Relaxed structures: CdZn3S3Te

One point defect at a time was put into CdZn3S3Te: Zn vacancy (site 1 of 3); Cd interstitial; Te interstitial. The perfect cell has 32 atoms. Its lattice was held, and the atoms relaxed.

A neutral Zn vacancy (site 1 of 3) in CdZn3S3Te (Cm), 32-atom cell, relaxed in r2SCAN:
31
Lattice="0 -7.975 0 3.2323 3.9875 -6.1523 11.7597 -3.9875 6.2478" pbc="T T T"
Zn 2.655 1.994 -4.947
S 4.779 1.994 -3.981
S 4.615 -1.994 -3.938
Zn 4.732 -3.93 -2.682
Zn 4.732 -0.058 -2.682
Cd 8.942 -1.994 -2.163
Cd 8.866 -5.981 -2.101
Cd 1.465 -3.987 -2
Cd 1.465 0 -2
Te 7.112 -3.951 -1.445
Te 7.112 -0.036 -1.445
S 10.939 -5.981 -0.7
S 3.501 -4.025 -0.704
S 10.961 -1.994 -0.7
S 3.501 0.038 -0.704
Zn 3.515 -1.994 0.391
Zn 11.001 -7.986 0.647
Zn 11.001 -3.976 0.647
Zn 6.965 -7.954 1.173
Zn 6.965 -4.008 1.173
Zn 14.318 -5.981 1.37
S 5.852 -5.981 1.557
S 5.765 -1.994 1.562
S 13.12 -8.005 1.711
S 13.12 -3.958 1.711
S 9.119 -7.993 2.196
S 9.119 -3.969 2.196
Zn 9.193 -9.969 3.532
Zn 9.152 -5.981 3.491
Te 11.387 -5.981 4.848
Te 11.394 -9.969 4.904

A neutral Zn vacancy (site 1 of 3) in CdZn3S3Te (Cm), 32-atom cell, relaxed in PBEsol:
31
Lattice="0 -7.914 0 3.2016 3.957 -6.1049 11.6612 -3.957 6.2066" pbc="T T T"
Zn 2.638 1.979 -4.905
Zn 2.539 -1.979 -4.833
S 4.756 1.979 -3.951
S 4.609 -1.979 -3.942
Zn 4.684 -3.889 -2.668
Zn 4.684 -0.068 -2.668
Cd 8.774 -5.936 -2.07
Cd 8.885 -1.979 -2.149
Cd 1.462 -3.961 -1.984
Cd 1.462 0.004 -1.984
Te 7.042 -3.904 -1.427
Te 7.042 -0.053 -1.427
S 10.843 -5.936 -0.69
S 3.482 -4.013 -0.686
S 10.878 -1.979 -0.687
S 3.482 0.056 -0.686
Zn 3.466 -1.979 0.394
Zn 10.902 -7.922 0.648
Zn 10.902 -3.949 0.648
Zn 6.896 -7.894 1.174
Zn 6.896 -3.978 1.174
S 5.761 -5.936 1.532
S 5.698 -1.979 1.559
S 13.011 -7.944 1.706
S 13.011 -3.927 1.706
S 9.037 -7.93 2.181
S 9.037 -3.941 2.181
Zn 9.109 -9.893 3.506
Zn 9.08 -5.936 3.466
Te 11.299 -5.936 4.817
Te 11.296 -9.893 4.874

A neutral Cd interstitial in CdZn3S3Te (Cm), 32-atom cell, relaxed in r2SCAN:
33
Lattice="0 -7.975 0 3.2323 3.9875 -6.1523 11.7597 -3.9875 6.2478" pbc="T T T"
Zn 2.654 -2.276 -4.956
Zn 3.025 2.126 -4.577
S 4.775 -1.866 -4
S 5.227 2.248 -3.946
Cd 1.874 0.669 -2.835
Zn 4.841 0.215 -2.706
Zn 5.056 -3.772 -2.586
Cd 8.716 -6.133 -2.149
Cd 1.324 -3.769 -1.995
Cd 8.947 -1.98 -2.001
Te 7.068 -0.117 -1.359
Te 7.275 -4.003 -1.296
S 10.82 -6.142 -0.791
S 3.393 0.107 -0.769
S 3.503 -3.889 -0.745
S 10.995 -2.125 -0.558
Cd 13.564 -3.697 0.207
Zn 3.67 -1.844 0.521
Zn 3.506 -5.927 0.555
Zn 10.57 -4.23 0.637
Zn 11.039 -8.01 0.697
Zn 6.986 -7.886 1.197
Zn 6.848 -3.992 1.222
S 5.669 -5.971 1.643
S 5.792 -1.932 1.567
S 13.189 -8.109 1.767
S 12.355 -5.004 1.936
S 9.129 -7.943 2.273
S 8.927 -4.035 2.331
Zn 9.147 -9.97 3.569
Zn 9.31 -5.989 3.675
Te 11.449 -9.989 4.833
Te 11.559 -5.608 5.047

A neutral Cd interstitial in CdZn3S3Te (Cm), 32-atom cell, relaxed in PBEsol:
33
Lattice="0 -7.914 0 3.2016 3.957 -6.1049 11.6612 -3.957 6.2066" pbc="T T T"
Zn 2.642 -2.248 -4.918
Zn 3.001 2.107 -4.57
S 4.743 -1.834 -3.967
S 5.179 2.25 -3.91
Cd 1.849 0.639 -2.836
Zn 4.758 0.242 -2.701
Zn 5.019 -3.721 -2.556
Cd 8.624 -6.197 -2.113
Cd 1.315 -3.74 -1.966
Cd 8.87 -1.998 -1.982
Te 7.232 -4.031 -1.29
Te 6.946 -0.199 -1.328
S 10.724 -6.082 -0.78
S 3.34 0.118 -0.76
S 3.481 -3.846 -0.733
S 10.909 -2.08 -0.555
Cd 13.441 -3.682 0.197
Zn 3.646 -1.822 0.522
Zn 3.47 -5.869 0.561
Zn 10.486 -4.161 0.615
Zn 10.954 -7.924 0.707
Zn 6.928 -7.813 1.211
Zn 6.8 -3.948 1.216
S 5.62 -5.912 1.635
S 5.743 -1.913 1.58
S 13.088 -8.051 1.771
S 12.231 -5.005 1.932
S 9.061 -7.868 2.258
S 8.866 -3.989 2.315
Zn 9.067 -9.877 3.543
Zn 9.238 -5.935 3.65
Te 11.364 -9.92 4.791
Te 11.477 -5.538 5.007

A neutral Te interstitial in CdZn3S3Te (Cm), 32-atom cell, relaxed in r2SCAN:
33
Lattice="0 -7.975 0 3.2323 3.9875 -6.1523 11.7597 -3.9875 6.2478" pbc="T T T"
Te 5.023 1.154 -4.657
S 4.8 -2.304 -4.167
S 3.446 -5.701 -3.187
Zn 5.157 -0.508 -2.678
Zn 4.781 -3.96 -2.609
Cd 8.862 -6.191 -2.186
Cd 8.942 -2.331 -2.064
Cd 1.484 0.069 -2.124
Cd 1.374 -3.793 -1.981
Te 7.083 -4.248 -1.522
Te 7.328 -0.264 -1.376
S 3.65 -0.106 -0.857
S 10.927 -5.944 -0.838
S 10.986 -1.987 -0.705
S 3.512 -3.984 -0.567
Zn 10.852 -7.871 0.544
Zn 3.623 -6.116 0.514
Zn 3.991 -1.892 0.531
Zn 10.97 -4.027 0.587
Zn 7.051 -7.96 1.145
Zn 14.334 -5.949 1.11
Zn 7.02 -4.132 1.053
Zn 13.781 -1.76 1.205
S 6.013 -2.059 1.539
S 5.756 -6.067 1.582
S 13.068 -3.997 1.601
S 12.855 -7.665 1.699
S 9.098 -3.999 2.131
S 9.109 -7.924 2.204
Zn 9.223 -9.968 3.465
Zn 9.245 -5.94 3.523
Te 11.479 -9.889 4.738
Te 11.381 -5.79 4.923

A neutral Te interstitial in CdZn3S3Te (Cm), 32-atom cell, relaxed in PBEsol:
33
Lattice="0 -7.914 0 3.2016 3.957 -6.1049 11.6612 -3.957 6.2066" pbc="T T T"
Te 4.957 1.153 -4.657
S 4.759 -2.271 -4.154
S 3.39 -5.676 -3.11
Zn 5.114 -0.484 -2.67
Zn 4.73 -3.93 -2.62
Cd 8.786 -6.135 -2.162
Cd 1.472 0.016 -2.097
Cd 1.368 -3.783 -1.977
Cd 8.864 -2.324 -2.03
Te 7.002 -4.219 -1.503
Te 7.267 -0.263 -1.36
S 3.627 -0.091 -0.855
S 10.841 -5.898 -0.83
S 10.904 -1.976 -0.695
S 3.474 -3.939 -0.554
Zn 10.759 -7.816 0.535
Zn 3.578 -6.058 0.513
Zn 3.964 -1.858 0.54
Zn 10.879 -4 0.588
Zn 6.988 -7.881 1.146
Zn 14.224 -5.891 1.095
Zn 6.954 -4.101 1.057
Zn 13.661 -1.741 1.23
S 5.975 -2.034 1.536
S 5.695 -6.012 1.587
S 12.963 -3.969 1.605
S 12.748 -7.589 1.693
S 9.024 -3.97 2.114
S 9.04 -7.864 2.187
Zn 9.145 -9.892 3.432
Zn 9.168 -5.894 3.491
Te 11.395 -9.842 4.689
Te 11.279 -5.776 4.91
